Relaxed structures: YVO4

In YVO4, one V atom in 6 was replaced by Ti or Hf. All runs used one cell of 36 atoms, in which the atoms and the lattice relaxed.

Ti substituting for V in YVO4 (I41/amd), 1 in 6, spin-polarized, relaxed in PBEsol (GPAW):
{"group": "I-4m2", "cell": {"a": 7.111, "c": 18.838}, "sites": [["O", "8i", 0, 0.1845, 0.1088], ["O", "8i", 0, 0.185, 0.7751], ["O", "8i", 0, 0.1857, 0.4429], ["O", "8i", 0, 0.3099, 0.3133], ["O", "8i", 0, 0.3142, 0.9743], ["O", "8i", 0, 0.3161, 0.6417], ["Ti", "2c", 0, 0.5, 0.25], ["V", "2b", 0, 0, 0.5], ["V", "4e", 0, 0, 0.1672], ["V", "4f", 0, 0.5, 0.5834], ["Y", "2a", 0, 0, 0], ["Y", "2d", 0, 0.5, 0.75], ["Y", "4e", 0, 0, 0.3354], ["Y", "4f", 0, 0.5, 0.0833]]}

Hf substituting for V in YVO4 (I41/amd), 1 in 6, relaxed in PBEsol (GPAW):
{"group": "I-4m2", "cell": {"a": 7.128, "c": 19.05}, "sites": [["Hf", "2b", 0, 0, 0.5], ["O", "8i", 0, 0.1829, 0.8916], ["O", "8i", 0, 0.1859, 0.2235], ["O", "8i", 0, 0.197, 0.5693], ["O", "8i", 0, 0.3132, 0.6947], ["O", "8i", 0, 0.3149, 0.0258], ["O", "8i", 0, 0.3162, 0.3588], ["V", "2d", 0, 0.5, 0.75], ["V", "4e", 0, 0, 0.1662], ["V", "4f", 0, 0.5, 0.0832], ["Y", "2a", 0, 0, 0], ["Y", "2c", 0, 0.5, 0.25], ["Y", "4e", 0, 0, 0.3314], ["Y", "4f", 0, 0.5, 0.5874]]}
